Relaxed structures: GeCu2O4

In GeCu2O4, one Ge atom in 4 was replaced by B, Sn or Pb. All runs used one cell of 28 atoms, in which the atoms and the lattice relaxed.

B substituting for Ge in GeCu2O4 (C2/c), 1 in 4, spin-polarized, relaxed in r2SCAN:
{"group": "C2", "cell": {"a": 9.841, "b": 7.692, "c": 7.695, "beta": 90.06}, "sites": [["B", "2a", 0, 0.0003, 0], ["Cu", "4c", 0.1181, 0.8811, 0.3623], ["Cu", "4c", 0.1181, 0.1188, 0.6379], ["Cu", "4c", 0.1193, 0.3626, 0.8817], ["Cu", "4c", 0.1194, 0.6375, 0.1183], ["Ge", "2b", 0, 0.5001, 0.5], ["Ge", "4c", 0.2499, 0.2498, 0.2515], ["O", "4c", 0.0865, 0.8852, 0.1146], ["O", "4c", 0.0865, 0.115, 0.8856], ["O", "4c", 0.1031, 0.6331, 0.3665], ["O", "4c", 0.1032, 0.367, 0.6336], ["O", "4c", 0.1439, 0.123, 0.3863], ["O", "4c", 0.144, 0.8767, 0.6135], ["O", "4c", 0.1458, 0.3858, 0.1237], ["O", "4c", 0.1459, 0.6141, 0.8762]]}

B substituting for Ge in GeCu2O4 (C2/c), 1 in 4, spin-polarized, relaxed in PBEsol (doubtful: it relaxed to a cell whose proportions differ from the given one's by over 8%):
{"group": "C2", "cell": {"a": 9.96, "b": 7.686, "c": 7.688, "beta": 90.01}, "sites": [["B", "2a", 0, 0, 0], ["Cu", "4c", 0.1175, 0.881, 0.3611], ["Cu", "4c", 0.1175, 0.119, 0.6389], ["Cu", "4c", 0.1195, 0.6386, 0.1181], ["Cu", "4c", 0.1195, 0.3614, 0.8818], ["Ge", "2b", 0, 0.5, 0.5], ["Ge", "4c", 0.25, 0.25, 0.2526], ["O", "4c", 0.0838, 0.8847, 0.115], ["O", "4c", 0.0839, 0.1153, 0.885], ["O", "4c", 0.1023, 0.3659, 0.6348], ["O", "4c", 0.1023, 0.6341, 0.3653], ["O", "4c", 0.1446, 0.1217, 0.3888], ["O", "4c", 0.1446, 0.8783, 0.6112], ["O", "4c", 0.1478, 0.3881, 0.1224], ["O", "4c", 0.1478, 0.6119, 0.8776]]}

Sn substituting for Ge in GeCu2O4 (C2/c), 1 in 4, spin-polarized, relaxed in r2SCAN:
{"group": "C222", "cell": {"a": 7.942, "b": 9.843, "c": 7.953}, "sites": [["Cu", "8l", 0.1192, 0.3699, 0.1287], ["Cu", "8l", 0.1283, 0.1292, 0.3813], ["Ge", "2c", 0, 0.5, 0.5], ["Ge", "4k", 0.25, 0.25, 0.7508], ["O", "8l", 0.1182, 0.1471, 0.6231], ["O", "8l", 0.1234, 0.3545, 0.8817], ["O", "8l", 0.1286, 0.3957, 0.3722], ["O", "8l", 0.1398, 0.1193, 0.1411], ["Sn", "2a", 0, 0, 0]]}

Sn substituting for Ge in GeCu2O4 (C2/c), 1 in 4, spin-polarized, relaxed in PBEsol (doubtful: it relaxed to a cell whose proportions differ from the given one's by over 8%):
{"group": "C222", "cell": {"a": 7.936, "b": 9.95, "c": 7.947}, "sites": [["Cu", "8l", 0.1189, 0.1303, 0.8717], ["Cu", "8l", 0.1279, 0.3704, 0.6184], ["Ge", "2d", 0, 0, 0.5], ["Ge", "4k", 0.25, 0.25, 0.2486], ["O", "8l", 0.1165, 0.3514, 0.3779], ["O", "8l", 0.1223, 0.1461, 0.1167], ["O", "8l", 0.1305, 0.1029, 0.6297], ["O", "8l", 0.1416, 0.3812, 0.8573], ["Sn", "2b", 0, 0.5, 0]]}

Pb substituting for Ge in GeCu2O4 (C2/c), 1 in 4, spin-polarized, relaxed in r2SCAN:
{"group": "C2", "cell": {"a": 9.914, "b": 7.959, "c": 7.996, "beta": 90.03}, "sites": [["Cu", "4c", 0.1316, 0.8703, 0.3844], ["Cu", "4c", 0.1317, 0.1297, 0.6154], ["Cu", "4c", 0.1338, 0.6168, 0.1306], ["Cu", "4c", 0.134, 0.3832, 0.8693], ["Ge", "2b", 0, 0.5, 0.5], ["Ge", "4c", 0.25, 0.75, 0.752], ["O", "4c", 0.1041, 0.6279, 0.3735], ["O", "4c", 0.1042, 0.3721, 0.6265], ["O", "4c", 0.1309, 0.8553, 0.1479], ["O", "4c", 0.1314, 0.1446, 0.8518], ["O", "4c", 0.1445, 0.6255, 0.8823], ["O", "4c", 0.1445, 0.3744, 0.1175], ["O", "4c", 0.1479, 0.1177, 0.3751], ["O", "4c", 0.148, 0.8823, 0.6247], ["Pb", "2a", 0, 0.0004, 0]]}

Pb substituting for Ge in GeCu2O4 (C2/c), 1 in 4, spin-polarized, relaxed in PBEsol (doubtful: it relaxed to a cell whose proportions differ from the given one's by over 8%):
{"group": "C2", "cell": {"a": 10.094, "b": 7.938, "c": 7.99, "beta": 90.0}, "sites": [["Cu", "4c", 0.134, 0.8702, 0.3856], ["Cu", "4c", 0.134, 0.1298, 0.6144], ["Cu", "4c", 0.137, 0.6159, 0.1308], ["Cu", "4c", 0.137, 0.3841, 0.8692], ["Ge", "2b", 0, 0.5, 0.5], ["Ge", "4c", 0.25, 0.25, 0.2469], ["O", "4c", 0.1034, 0.6292, 0.3722], ["O", "4c", 0.1034, 0.3708, 0.6278], ["O", "4c", 0.1319, 0.8516, 0.152], ["O", "4c", 0.1319, 0.1484, 0.848], ["O", "4c", 0.1451, 0.3749, 0.1158], ["O", "4c", 0.1451, 0.625, 0.8842], ["O", "4c", 0.15, 0.1158, 0.3757], ["O", "4c", 0.1501, 0.8842, 0.6242], ["Pb", "2a", 0, 0.0001, 0]]}
